Relaxed structures from a DFT study of interstitial B in SiO2 (P3221)

They can include metastable forms and reference structures, such as a clean host or a free molecule. Learned potentials proposed many of the starting structures, and made any amorphous part.

A periodic cell (BO48Si24, atomic moments summing to 0.5 μB), relaxed in r2SCAN:
73
Lattice="-4.9196 -8.521 0 -9.8392 0 0 0 0 -10.8317" pbc="T T T"
Si -13.496 -6.569 -10.788
Si -5.848 -2.264 -10.668
Si -10.508 -1.984 -10.706
O -11.942 -6.418 -10.427
O -4.39 -1.735 -10.253
O -7.012 -6.026 -10.189
O -9.124 -2.432 -9.989
O -9.448 -6.792 -9.657
O -1.895 -2.235 -9.653
O -4.525 -6.536 -9.45
O -6.658 -2.693 -9.332
Si -10.937 -6.472 -9.147
Si -3.372 -2.133 -9.055
Si -6.058 -6.367 -8.928
Si -8.148 -2.49 -8.731
O -10.945 -5.011 -8.456
O -3.908 -3.538 -8.446
O -11.38 -7.657 -8.157
O -6.586 -7.65 -8.129
O -5.977 -5.133 -7.891
O -8.202 -1.114 -7.882
O -3.466 -1.029 -7.882
O -8.661 -3.724 -7.812
Si -10.132 -4.205 -7.316
Si -4.9 -4.093 -7.296
Si -12.346 -8.44 -7.129
Si -7.559 -8.414 -7.097
O -10.996 -2.938 -6.812
O -5.735 -2.909 -6.586
O -13.422 -7.403 -6.539
O -8.631 -7.424 -6.42
O -3.972 -4.813 -6.179
O -9.964 -5.182 -6.059
O -1.725 -0.566 -5.947
O -6.549 -0.517 -5.906
Si -3.832 -6.243 -5.452
Si -1.187 -2.008 -5.486
Si -9.014 -6.273 -5.361
Si -5.979 -1.92 -5.343
O -7.646 -5.495 -4.934
O -9.536 -1.882 -4.864
O -5.206 -6.596 -4.701
O -4.601 -1.662 -4.549
O -12.464 -6.164 -4.405
O -2.16 -2.65 -4.36
O -7.052 -2.575 -4.318
O -9.916 -6.866 -4.15
Si -6.566 -6.203 -3.955
Si -8.537 -2.411 -3.709
O -7.383 -7.539 -3.555
Si -3.515 -2.32 -3.545
Si -11.291 -6.529 -3.379
O -9.084 -3.772 -3.055
O -4.117 -3.677 -2.916
O -6.211 -5.278 -2.68
O -11.74 -7.806 -2.496
O -8.464 -1.331 -2.503
O -11.073 -5.31 -2.362
O -3.203 -1.254 -2.371
Si -7.496 -8.307 -2.144
Si -5.047 -4.494 -1.885
Si -9.978 -4.279 -1.794
O -5.972 -8.248 -1.662
Si -7.596 -0.347 -1.606
O -8.437 -7.528 -1.093
O -4.107 -5.542 -1.087
O -10.765 -3.08 -1.078
O -5.764 -3.518 -0.837
O -8.991 -4.995 -0.732
O -13.668 -8.115 -0.62
O -6.593 -1.058 -0.602
B -0.416 -0.161 -0.503
Si -8.458 -6.331 -0.017

A periodic cell (BO108Si54, charge +3), relaxed in r2SCAN:
163
Lattice="7.3794 -4.2605 -10.8317 0 8.521 -10.8317 7.3794 4.2605 10.8317" pbc="T T T"
B 7.418 4.197 -19.854
O 6.136 4.653 -19.201
O 8.714 5.551 -17.401
O 5.844 3.566 -16.812
Si 6.235 2.143 -16.102
O 7.701 2.272 -15.48
O 7.7 6.047 -15.014
Si 11.158 6.24 -14.435
Si 6.217 6.263 -14.393
Si 8.733 1.862 -14.296
O 5.654 4.878 -13.79
O 10.608 4.862 -13.814
O 8.277 0.497 -13.553
O 11.188 7.358 -13.265
O 8.787 3.067 -13.227
O 6.25 7.378 -13.229
Si 4.747 4.23 -12.613
Si 9.691 4.256 -12.62
Si 7.183 -0.098 -12.527
O 8.75 5.408 -11.996
O 6.286 1.071 -11.906
O 3.821 5.371 -11.927
O 3.357 7.947 -11.57
O 5.711 3.604 -11.482
O 10.66 3.691 -11.452
O 8.142 7.921 -11.468
O 12.975 8.01 -11.478
O 7.914 -0.887 -11.269
Si 3.796 6.571 -10.871
Si 13.451 6.608 -10.907
Si 6.242 2.249 -10.795
Si 8.645 6.53 -10.835
O 7.718 2.492 -10.194
O 10.098 6.784 -10.159
O 5.167 6.781 -10.095
O 12.533 5.94 -9.792
O 2.601 6.239 -9.765
O 7.662 -2.985 -9.675
O 7.647 6.017 -9.675
O 5.262 1.761 -9.607
O 10.191 1.825 -9.62
Si 11.105 6.217 -9.051
Si 6.223 -2.255 -9.02
Si 3.777 1.987 -9.022
Si 8.718 2.037 -9.011
Si 6.214 6.237 -8.982
Si 1.241 6.383 -9.024
O 8.225 0.628 -8.375
O 5.674 4.837 -8.402
O 8.078 9.136 -8.423
O 10.602 4.89 -8.33
O 3.355 9.162 -8.249
O 1.116 7.869 -8.138
O 6.479 -1.196 -7.9
O 11.393 7.372 -7.935
O 3.81 3.086 -7.835
O 8.717 3.142 -7.836
O 6.283 7.326 -7.793
Si 7.297 0.063 -7.197
Si 4.768 4.225 -7.214
Si 9.64 4.28 -7.169
Si 7.196 8.524 -7.215
Si 12.31 8.39 -7.149
Si 2.314 8.7 -7.137
O 11.571 9.747 -6.778
O 6.28 1.153 -6.613
O 11.209 1.171 -6.574
O 3.826 5.377 -6.578
O 8.709 5.441 -6.557
O 6.232 9.656 -6.584
O 13.587 5.337 -6.483
O 3.313 -0.647 -6.14
O 0.82 3.64 -6.119
O 5.734 3.655 -6.057
O 2.914 7.705 -6.076
O 8.196 7.97 -6.071
O 8.159 -0.526 -5.972
O 10.578 3.664 -6.01
Si 3.876 -2.008 -5.518
Si 1.347 2.269 -5.433
Si 6.268 2.275 -5.427
Si 11.142 2.283 -5.402
Si 3.695 6.44 -5.379
Si 8.651 6.573 -5.401
Si 8.677 -1.899 -5.323
O 10.179 -1.761 -4.784
O 5.272 -1.747 -4.773
O 7.741 2.479 -4.805
O 12.629 2.539 -4.819
O 2.804 2.566 -4.814
O 10.124 6.761 -4.762
O 5.12 6.88 -4.768
O 10.191 10.123 -4.493
O 5.274 1.794 -4.253
O 7.607 6.14 -4.251
O 10.188 1.749 -4.208
O 2.78 5.882 -4.176
O 5.25 10.286 -4.217
O 12.562 6.017 -4.142
Si 13.61 2.011 -3.654
Si 3.807 2.059 -3.654
Si 8.783 10.409 -3.747
Si 8.705 1.971 -3.605
Si 11.077 6.252 -3.56
Si 6.152 6.389 -3.606
O 3.264 0.654 -3.078
O 8.159 0.574 -3.001
O 13.055 0.619 -3.031
O 10.575 4.85 -2.957
O 5.64 5.003 -2.964
O 8.279 9.053 -3.035
O 8.946 11.508 -2.563
O 3.841 3.135 -2.449
O 8.745 3.059 -2.404
O 13.637 3.084 -2.441
O 11.144 7.376 -2.401
O 6.247 7.524 -2.44
Si 2.411 -0.066 -1.945
Si 12.068 0.061 -1.892
Si 7.216 0.015 -1.811
Si 9.658 4.233 -1.783
Si 4.742 4.317 -1.813
Si 7.338 8.542 -1.831
O 1.374 0.981 -1.23
O 6.302 1.195 -1.204
O 11.142 1.2 -1.24
O 8.731 5.39 -1.159
O 3.76 5.412 -1.144
O 6.631 9.849 -1.136
O 5.692 3.702 -0.656
O 10.62 3.663 -0.594
O 8.194 7.9 -0.629
Si 1.34 2.056 -0.063
Si 11.057 2.236 -0.013
Si 6.235 2.314 -0.046
Si 3.782 6.549 0.006
Si 8.722 6.507 0.002
O 7.681 2.549 0.622
O 5.275 6.735 0.584
O 10.188 6.766 0.621
O 2.679 2.341 0.724
O 12.556 2.315 0.692
O 7.391 11.492 0.923
O 5.225 1.785 1.115
O 10.102 1.711 1.163
O 7.739 6.025 1.19
Si 3.826 2.015 1.838
Si 8.636 1.995 1.798
Si 6.258 6.259 1.772
O 10.609 4.849 2.397
O 5.737 4.911 2.476
O 8.07 9.391 2.55
O 3.841 3.174 2.943
O 6.31 7.447 2.874
O 8.745 3.089 2.979
Si 9.694 4.243 3.582
Si 4.786 4.301 3.628
Si 7.179 8.526 3.653
O 8.787 5.38 4.27
O 5.695 3.645 4.793
Si 6.228 2.256 5.416
O 7.712 2.447 6.018
O 7.713 6.068 6.577

A periodic cell (BO108Si54, charge +1), relaxed in r2SCAN:
163
Lattice="7.3794 -4.2605 -10.8317 0 8.521 -10.8317 7.3794 4.2605 10.8317" pbc="T T T"
O 8.85 5.438 -17.384
O 5.691 3.655 -16.884
Si 6.255 2.275 -16.263
O 7.706 2.513 -15.597
O 7.666 5.977 -15.096
Si 6.214 6.255 -14.454
Si 8.711 1.983 -14.444
Si 11.178 6.283 -14.369
O 8.163 0.608 -13.796
O 5.656 4.891 -13.808
O 10.67 4.895 -13.74
O 8.808 3.102 -13.284
O 6.302 7.397 -13.315
O 11.38 7.34 -13.129
Si 7.195 -0.159 -12.769
Si 4.788 4.153 -12.666
Si 9.699 4.263 -12.611
O 8.746 5.413 -11.998
O 6.303 0.863 -11.916
O 3.869 5.219 -11.874
O 8.157 -1.064 -11.807
O 5.782 3.44 -11.618
O 8.146 7.913 -11.483
O 10.604 3.671 -11.414
O 3.233 7.654 -11.319
Si 6.269 2.1 -10.878
Si 8.739 6.556 -10.851
Si 3.911 6.313 -10.696
O 7.755 2.339 -10.322
O 10.231 6.87 -10.323
O 5.412 6.617 -10.217
O 12.729 6.343 -9.808
O 5.282 1.722 -9.659
O 10.198 1.718 -9.654
O 7.852 6.039 -9.596
O 7.64 -2.391 -9.535
O 3.091 5.838 -9.391
Si 11.243 6.384 -9.164
Si 3.809 1.999 -9.058
Si 8.716 2.009 -9.07
Si 6.145 -2.159 -8.957
Si 6.374 6.21 -8.971
Si 1.623 6.017 -8.749
O 10.711 4.976 -8.57
O 8.175 9.166 -8.379
O 8.16 0.709 -8.286
O 5.871 4.842 -8.272
O 3.349 9.129 -8.323
O 13.076 9.209 -8.35
O 8.722 3.291 -8.093
O 3.874 3.161 -7.942
O 1.191 4.71 -7.933
O 6.338 7.378 -7.858
O 11.232 7.421 -7.923
O 6.214 -1.024 -7.828
O 1.517 7.349 -7.832
Si 9.68 4.413 -7.448
Si 7.205 0.064 -7.151
Si 4.786 4.268 -7.21
Si 2.399 8.529 -7.161
Si 7.24 8.547 -7.218
Si 12.137 8.541 -7.213
O 8.763 5.557 -6.771
O 11.136 1.164 -6.712
O 3.861 5.461 -6.63
O 13.748 5.459 -6.634
O 6.269 9.677 -6.605
O 11.188 9.68 -6.587
O 6.245 1.156 -6.476
O 10.54 3.735 -6.275
O 3.224 -0.586 -6.056
O 8.144 -0.62 -6.029
O 3.294 7.935 -5.961
O 8.172 7.98 -6.024
O 5.507 3.603 -5.925
O 0.574 3.55 -5.742
Si 11.059 2.367 -5.63
Si 8.71 6.552 -5.494
Si 3.763 -1.973 -5.437
Si 8.703 -1.984 -5.369
Si 3.801 6.51 -5.399
Si 6.074 2.236 -5.292
O 12.562 2.734 -5.129
O 10.185 6.724 -4.869
O 5.218 -1.747 -4.789
O 5.263 6.721 -4.769
O 10.115 -1.689 -4.632
O 2.575 2.334 -4.562
O 7.508 2.541 -4.636
O 10.054 1.92 -4.442
O 2.781 5.964 -4.267
O 7.731 5.989 -4.331
O 12.635 5.985 -4.285
O 5.215 10.317 -4.263
O 10.137 10.308 -4.275
O 5.06 1.644 -4.162
Si 13.379 2.065 -3.913
Si 11.155 6.212 -3.685
Si 8.653 10.457 -3.693
Si 8.661 2.021 -3.64
Si 6.292 6.218 -3.634
O 12.408 0.841 -3.5
Si 3.66 1.983 -3.434
O 8.151 9.057 -3.096
O 8.247 0.583 -3.015
O 5.776 4.84 -2.976
O 10.625 4.828 -3.049
O 13.557 3.112 -2.699
O 3.085 0.736 -2.555
O 6.338 7.327 -2.453
O 11.193 7.329 -2.517
O 8.793 3.064 -2.415
O 3.812 3.206 -2.412
O 8.741 11.491 -2.423
Si 11.995 0.279 -2.063
Si 7.265 0.009 -1.855
Si 7.283 8.481 -1.855
Si 4.812 4.307 -1.798
Si 9.703 4.26 -1.847
Si 2.293 -0.27 -1.622
O 13.476 0.42 -1.325
O 6.346 1.193 -1.254
O 11.057 1.198 -1.156
O 8.758 5.413 -1.247
O 3.908 5.481 -1.17
O 6.426 9.68 -1.179
O 1.02 0.516 -0.746
O 8.256 7.899 -0.709
O 5.716 3.666 -0.624
O 10.638 3.721 -0.636
Si 8.742 6.509 -0.061
Si 1.213 2.064 0.044
Si 6.264 2.267 -0.049
Si 11.107 2.329 0.013
Si 3.809 6.56 0.027
Si 6.645 10.716 0.057
O 2.74 2.178 0.486
O 7.706 2.507 0.622
O 12.591 2.516 0.625
O 10.212 6.716 0.568
O 5.266 6.84 0.655
O 7.996 10.397 0.844
O 5.248 1.708 1.082
O 7.732 6.031 1.107
O 10.159 1.829 1.212
Si 3.796 1.935 1.726
Si 8.679 2.032 1.817
Si 6.294 6.303 1.782
O 5.744 4.928 2.42
O 10.636 4.9 2.446
O 3.796 3.194 2.738
O 6.424 7.425 2.931
O 8.723 3.16 2.972
Si 4.718 4.288 3.494
Si 9.684 4.293 3.597
Si 7.307 8.478 3.769
O 8.747 5.448 4.222
O 5.598 3.625 4.683
Si 6.179 2.288 5.371
Si 8.556 6.381 5.519
O 7.644 2.541 6.034
O 7.454 5.736 6.524
B 7.04 4.009 10.102

A periodic cell (BO108Si54, charge -1), relaxed in r2SCAN:
163
Lattice="7.3794 -4.2605 -10.8317 0 8.521 -10.8317 7.3794 4.2605 10.8317" pbc="T T T"
O 8.714 5.525 -17.439
O 5.724 3.656 -16.919
Si 6.214 2.28 -16.255
O 7.668 2.476 -15.583
O 7.697 6.047 -15.062
Si 11.184 6.204 -14.453
Si 8.665 1.98 -14.412
Si 6.217 6.246 -14.419
O 10.647 4.823 -13.816
O 8.152 0.61 -13.732
O 5.767 4.845 -13.741
O 8.742 3.113 -13.259
O 11.225 7.312 -13.28
O 6.316 7.353 -13.238
Si 7.197 -0.025 -12.586
Si 4.786 4.249 -12.609
Si 9.689 4.261 -12.643
O 3.839 5.386 -11.967
O 8.771 5.434 -12.026
O 6.263 1.119 -11.94
O 10.622 3.665 -11.465
O 3.256 7.909 -11.508
O 8.188 7.943 -11.479
O 13.034 7.922 -11.469
O 8.092 -0.684 -11.414
O 5.694 3.62 -11.422
Si 8.703 6.547 -10.854
Si 6.211 2.239 -10.776
Si 11.155 2.284 -10.828
Si 3.768 6.538 -10.84
O 7.683 2.451 -10.155
O 5.232 6.777 -10.207
O 10.161 6.757 -10.201
O 7.676 -2.759 -9.753
O 10.171 1.792 -9.652
O 7.692 6.035 -9.698
O 12.605 5.961 -9.727
O 2.762 6.084 -9.657
O 5.213 1.757 -9.597
Si 6.185 -2.491 -9.128
Si 11.154 6.179 -9.059
Si 8.71 1.982 -8.996
Si 1.301 6.316 -9.013
Si 6.239 6.286 -9.047
Si 3.761 2.041 -8.945
O 10.613 4.765 -8.496
O 12.926 8.908 -8.518
O 5.713 4.918 -8.375
O 8.172 9.181 -8.409
O 8.275 0.587 -8.334
O 3.259 9.157 -8.329
O 6.306 7.416 -7.899
O 8.738 3.112 -7.838
O 3.865 3.172 -7.793
O 11.185 7.168 -7.789
O 1.351 7.436 -7.845
B 5.989 -1.196 -7.662
Si 9.703 4.259 -7.256
Si 4.763 4.364 -7.19
Si 12.052 8.42 -7.231
Si 2.262 8.595 -7.188
Si 7.242 8.557 -7.248
Si 7.308 0.134 -7.093
O 4.843 -1.351 -7.026
O 11.214 1.155 -6.563
O 6.541 1.472 -6.574
O 8.797 5.441 -6.637
O 13.646 5.429 -6.596
O 3.803 5.534 -6.624
O 6.285 9.684 -6.613
O 11.037 9.427 -6.515
O 10.641 3.67 -6.078
O 8.162 7.921 -6.087
O 0.752 3.706 -6.012
O 5.681 3.855 -5.957
O 3.141 7.98 -5.972
O 8.269 -0.465 -5.902
Si 3.866 -1.93 -5.657
Si 8.688 6.54 -5.453
Si 8.699 -1.929 -5.375
Si 1.256 2.288 -5.424
Si 11.13 2.287 -5.414
Si 6.279 2.477 -5.359
Si 3.716 6.587 -5.395
O 10.192 -1.805 -4.781
O 2.737 2.478 -4.815
O 12.584 2.518 -4.761
O 5.176 6.826 -4.755
O 10.12 6.765 -4.757
O 5.203 -1.775 -4.695
O 7.675 2.752 -4.607
O 10.254 10.284 -4.352
O 5.235 1.842 -4.304
O 10.105 1.817 -4.259
O 7.647 6.023 -4.33
O 12.589 6.03 -4.263
O 5.267 10.245 -4.253
O 2.741 6.004 -4.241
Si 3.772 2.025 -3.658
Si 8.823 10.513 -3.719
Si 13.581 2.003 -3.599
Si 6.224 6.311 -3.635
Si 11.138 6.273 -3.608
Si 8.682 2.071 -3.544
O 3.336 0.635 -2.988
O 13.041 0.62 -2.971
O 8.124 0.666 -2.983
O 5.703 4.943 -2.958
O 10.628 4.875 -2.979
O 8.272 9.149 -3.009
O 3.811 3.172 -2.513
O 6.359 7.434 -2.483
O 8.819 11.639 -2.536
O 13.636 3.121 -2.437
O 11.228 7.366 -2.424
O 8.809 3.102 -2.309
Si 2.357 -0.005 -1.879
Si 7.312 8.577 -1.853
Si 7.222 0.011 -1.809
Si 12.098 -0.014 -1.82
Si 4.746 4.293 -1.832
Si 9.749 4.285 -1.759
O 1.427 1.16 -1.263
O 6.255 1.136 -1.177
O 11.073 1.101 -1.25
O 3.813 5.428 -1.167
O 6.371 9.729 -1.222
O 8.832 5.449 -1.13
O 5.667 3.646 -0.672
O 10.719 3.672 -0.624
O 8.199 7.947 -0.648
Si 11.137 2.213 -0.066
Si 1.278 2.172 -0.013
Si 6.195 2.266 -0.027
Si 8.722 6.579 0.021
Si 6.231 10.804 -0.023
O 12.657 2.271 0.434
O 7.665 2.496 0.582
O 5.245 6.765 0.625
O 2.715 2.465 0.667
O 10.159 6.828 0.71
O 7.669 11.062 0.657
O 10.137 1.795 1.131
O 5.201 1.778 1.15
O 7.697 6.055 1.156
Si 3.751 2.011 1.818
Si 8.674 2.042 1.76
Si 6.242 6.282 1.805
O 5.717 4.909 2.467
O 10.581 4.95 2.545
O 8.182 9.186 2.471
O 8.675 3.204 2.87
O 3.838 3.153 2.955
O 6.306 7.415 2.954
Si 4.777 4.278 3.623
Si 9.567 4.309 3.64
Si 7.228 8.559 3.617
O 8.606 5.499 4.181
O 5.696 3.644 4.792
O 10.259 3.654 4.922
Si 6.254 2.257 5.41
O 7.717 2.473 6.017
O 7.661 6.038 6.592

A periodic cell (BO108Si54, charge -2, atomic moments summing to 0.4 μB), relaxed in r2SCAN:
163
Lattice="7.3794 -4.2605 -10.8317 0 8.521 -10.8317 7.3794 4.2605 10.8317" pbc="T T T"
O 8.763 5.536 -17.44
O 5.802 3.734 -16.968
Si 6.218 2.356 -16.301
O 7.672 2.516 -15.597
O 7.624 6.071 -15.129
Si 11.132 6.22 -14.454
Si 8.646 2.033 -14.413
Si 6.206 6.277 -14.377
O 8.149 0.647 -13.754
O 10.623 4.84 -13.788
O 5.787 4.846 -13.735
O 11.21 7.333 -13.292
O 8.7 3.157 -13.247
O 6.412 7.316 -13.146
Si 7.214 0.002 -12.599
Si 4.792 4.265 -12.612
Si 9.671 4.277 -12.607
O 3.838 5.404 -11.981
O 8.803 5.471 -11.96
O 6.285 1.147 -11.948
O 3.255 7.925 -11.52
O 13.021 7.91 -11.485
O 8.143 -0.64 -11.447
O 5.697 3.648 -11.42
O 10.581 3.618 -11.447
O 8.238 7.987 -11.405
Si 11.1 2.245 -10.786
Si 6.222 2.265 -10.781
Si 13.57 6.548 -10.821
Si 3.76 6.551 -10.849
Si 8.735 6.581 -10.779
O 5.218 6.782 -10.203
O 7.68 2.498 -10.139
O 10.171 6.807 -10.106
O 7.673 -2.756 -9.847
O 12.59 5.961 -9.686
O 2.745 6.096 -9.677
O 7.681 6.058 -9.663
O 10.117 1.735 -9.614
O 5.206 1.791 -9.625
Si 6.182 -2.484 -9.192
Si 8.648 1.945 -8.955
Si 3.757 2.049 -8.98
Si 1.287 6.327 -9.02
Si 6.219 6.302 -9.032
Si 11.183 6.274 -8.941
O 12.849 8.883 -8.713
O 8.098 0.566 -8.359
O 10.597 4.846 -8.412
O 5.692 4.936 -8.355
O 8.187 9.152 -8.391
O 3.279 9.159 -8.34
O 1.361 7.446 -7.856
O 6.265 7.447 -7.898
O 8.748 3.086 -7.806
O 3.848 3.164 -7.807
O 11.287 7.271 -7.714
B 6.037 -1.465 -7.597
Si 4.755 4.34 -7.179
Si 9.677 4.27 -7.222
Si 2.277 8.601 -7.196
Si 7.226 8.56 -7.235
Si 12.113 8.689 -7.216
Si 7.146 -0.001 -7.114
O 5.243 -2.34 -6.757
O 11.205 1.193 -6.587
O 6.403 1.375 -6.585
O 8.736 5.42 -6.587
O 13.691 5.428 -6.57
O 3.788 5.489 -6.58
O 6.291 9.724 -6.625
O 10.792 9.253 -6.36
O 3.254 -0.719 -6.135
O 0.793 3.633 -6.072
O 10.616 3.687 -6.036
O 5.681 3.802 -5.969
O 8.071 7.897 -6.039
O 3.167 7.967 -5.997
O 8.244 -0.409 -5.915
Si 3.884 -2.133 -5.554
Si 8.648 -1.886 -5.415
Si 1.309 2.255 -5.408
Si 11.134 2.299 -5.409
Si 6.265 2.406 -5.384
Si 8.648 6.533 -5.415
Si 3.716 6.582 -5.386
O 10.123 -1.775 -4.752
O 2.761 2.527 -4.76
O 12.6 2.523 -4.776
O 5.18 6.808 -4.752
O 7.697 2.654 -4.685
O 10.071 6.765 -4.719
O 5.05 -1.669 -4.454
O 7.631 6.007 -4.264
O 12.578 6.106 -4.311
O 5.203 10.241 -4.284
O 10.15 10.339 -4.29
O 5.258 1.85 -4.246
O 10.141 1.798 -4.238
O 2.738 6.056 -4.209
Si 8.725 10.535 -3.667
Si 3.787 2.008 -3.621
Si 13.592 2.013 -3.605
Si 8.694 2.051 -3.571
Si 6.194 6.29 -3.603
Si 11.141 6.297 -3.62
O 3.306 0.592 -3.039
O 13.038 0.643 -2.962
O 10.672 4.892 -2.966
O 8.159 9.162 -3.003
O 8.162 0.669 -2.937
O 5.653 4.922 -2.943
O 13.661 3.146 -2.459
O 8.746 11.646 -2.471
O 3.824 3.107 -2.428
O 8.781 3.155 -2.395
O 6.296 7.407 -2.44
O 11.232 7.384 -2.424
Si 2.341 -0.002 -1.888
Si 7.276 0.017 -1.753
Si 12.087 -0.003 -1.819
Si 4.74 4.264 -1.785
Si 9.739 4.297 -1.789
Si 7.238 8.57 -1.826
O 11.047 1.097 -1.251
O 1.457 1.214 -1.319
O 8.822 5.46 -1.15
O 6.304 9.708 -1.176
O 6.282 1.139 -1.148
O 3.789 5.38 -1.115
O 8.171 7.95 -0.653
O 5.705 3.652 -0.639
O 10.664 3.655 -0.639
Si 11.155 2.219 -0.076
Si 1.295 2.199 -0.049
Si 6.229 2.268 0.005
Si 8.707 6.583 0.006
O 12.696 2.312 0.325
O 2.737 2.461 0.642
O 7.702 2.484 0.613
O 5.192 6.753 0.658
O 10.143 6.852 0.689
O 7.652 11.059 0.651
O 7.676 6.061 1.138
O 5.223 1.792 1.175
O 10.182 1.799 1.154
Si 3.755 2.018 1.811
Si 8.715 2.009 1.787
Si 6.227 6.286 1.806
O 5.724 4.907 2.474
O 10.57 4.939 2.451
O 8.188 9.189 2.465
O 3.819 3.171 2.942
O 8.716 3.158 2.914
O 6.308 7.418 2.953
Si 9.698 4.231 3.617
Si 4.753 4.296 3.616
Si 7.242 8.556 3.615
O 8.765 5.371 4.296
O 5.65 3.666 4.801
Si 6.21 2.278 5.41
O 7.65 2.532 6.058
O 7.671 6.033 6.584

A periodic cell (BO108Si54, atomic moments summing to 0.5 μB), relaxed in r2SCAN:
163
Lattice="7.3794 -4.2605 -10.8317 0 8.521 -10.8317 7.3794 4.2605 10.8317" pbc="T T T"
O 8.777 5.405 -17.458
O 5.744 3.69 -16.897
Si 6.224 2.287 -16.26
O 7.681 2.457 -15.593
O 7.687 5.954 -15.111
Si 6.242 6.24 -14.454
Si 11.131 6.247 -14.457
Si 8.688 1.963 -14.433
O 8.182 0.578 -13.777
O 5.716 4.867 -13.794
O 10.616 4.864 -13.812
O 8.758 3.087 -13.273
O 6.344 7.366 -13.3
O 11.19 7.374 -13.3
Si 9.693 4.24 -12.644
Si 4.79 4.261 -12.618
Si 7.427 0.008 -12.468
O 3.857 5.414 -11.989
O 8.761 5.377 -11.986
O 6.498 1.162 -11.849
O 5.727 3.644 -11.455
O 10.644 3.619 -11.495
O 3.214 7.905 -11.495
O 8.217 7.896 -11.497
O 13.076 7.894 -11.51
O 8.475 -0.556 -11.371
Si 3.784 6.548 -10.842
Si 8.719 6.514 -10.837
Si 6.29 2.314 -10.738
O 10.185 6.739 -10.204
O 5.252 6.792 -10.217
O 7.699 2.661 -10.03
O 7.745 -2.488 -9.715
O 2.799 6.049 -9.662
O 7.708 6.043 -9.668
O 12.652 6.026 -9.677
O 5.244 1.772 -9.63
O 10.155 1.797 -9.643
Si 6.283 -2.257 -9.072
Si 1.325 6.289 -9.061
Si 3.767 2.009 -9.025
Si 6.242 6.281 -9.043
Si 11.195 6.273 -9.031
Si 8.731 2.07 -8.934
O 5.707 4.896 -8.408
O 10.674 4.904 -8.353
O 3.347 8.946 -8.388
O 13.148 9.143 -8.414
O 8.174 9.157 -8.376
O 8.161 0.687 -8.344
O 6.322 -1.129 -7.918
B 10.456 -1.067 -7.945
O 3.808 3.157 -7.89
O 1.342 7.374 -7.864
O 6.3 7.386 -7.869
O 11.26 7.409 -7.885
O 8.902 3.111 -7.708
Si 7.217 0.011 -7.22
O 10.799 -0.035 -7.214
Si 4.758 4.288 -7.247
Si 2.321 8.482 -7.223
Si 7.21 8.549 -7.23
Si 12.198 8.555 -7.248
Si 9.743 4.366 -7.148
O 6.257 1.145 -6.596
O 3.825 5.436 -6.608
O 13.663 5.449 -6.617
O 8.744 5.515 -6.62
O 6.248 9.686 -6.613
O 11.254 9.704 -6.624
O 12.129 1.808 -6.168
O 0.76 3.675 -6.129
O 5.676 3.656 -6.077
O 3.223 -0.606 -6.04
O 8.091 -0.633 -6.022
O 3.19 7.893 -5.995
O 8.107 7.967 -6.016
O 10.659 3.942 -5.881
Si 3.777 -1.993 -5.429
Si 8.671 -2.021 -5.439
Si 1.19 2.299 -5.415
Si 6.168 2.261 -5.433
Si 3.753 6.507 -5.402
Si 8.653 6.581 -5.404
Si 11.281 2.671 -5.117
O 5.231 -1.761 -4.772
O 10.133 -1.783 -4.797
O 5.213 6.737 -4.763
O 2.616 2.516 -4.701
O 7.601 2.498 -4.742
O 10.103 6.841 -4.749
O 10.106 1.814 -4.408
O 5.115 1.749 -4.325
O 7.666 6.007 -4.257
O 12.568 6.078 -4.283
O 10.159 10.236 -4.28
O 5.218 10.272 -4.254
O 2.765 5.967 -4.243
O 12.405 3.067 -4.039
Si 8.684 1.993 -3.659
Si 3.688 1.979 -3.62
Si 6.21 6.226 -3.598
Si 11.12 6.305 -3.614
Si 8.698 10.45 -3.636
Si 13.561 2.148 -3.371
O 3.195 0.572 -3.007
O 8.229 0.589 -3.009
O 12.997 0.69 -2.967
O 10.582 4.928 -2.978
O 8.168 9.065 -3.003
O 5.684 4.846 -2.949
O 8.792 3.092 -2.477
O 8.748 11.55 -2.455
O 3.818 3.072 -2.442
O 6.277 7.347 -2.434
O 11.221 7.383 -2.416
O 13.942 2.979 -2.051
Si 2.261 -0.042 -1.839
Si 7.288 -0.011 -1.836
Si 12.106 0.001 -1.806
Si 4.746 4.213 -1.789
Si 9.691 4.252 -1.816
Si 7.23 8.491 -1.817
O 1.265 1.099 -1.271
O 6.357 1.144 -1.205
O 3.789 5.349 -1.154
O 8.731 5.37 -1.161
O 6.317 9.658 -1.185
O 11.158 1.112 -1.124
O 10.646 3.642 -0.661
O 8.17 7.884 -0.651
O 5.673 3.598 -0.613
Si 1.39 2.183 -0.067
Si 6.264 2.224 -0.002
Si 11.156 2.265 0.011
Si 3.765 6.493 -0.015
Si 8.706 6.504 -0.014
Si 6.252 10.789 -0.031
O 2.931 2.117 0.384
O 7.732 2.507 0.612
O 12.635 2.483 0.609
O 5.253 6.692 0.567
O 10.176 6.739 0.601
O 7.721 11.05 0.586
O 5.333 1.653 1.193
O 10.179 1.807 1.214
O 7.723 6.01 1.17
Si 3.802 1.816 1.726
Si 8.698 2.021 1.815
Si 6.254 6.288 1.762
O 8.181 9.165 2.393
O 5.736 4.945 2.507
O 10.592 4.915 2.48
O 6.287 7.481 2.839
O 8.728 3.14 2.98
Si 7.22 8.579 3.544
Si 9.657 4.281 3.639
Si 4.965 4.699 3.897
O 8.691 5.395 4.299
O 5.727 3.64 4.805
Si 6.225 2.244 5.416
O 7.695 2.446 6.04
O 7.441 6.151 6.492
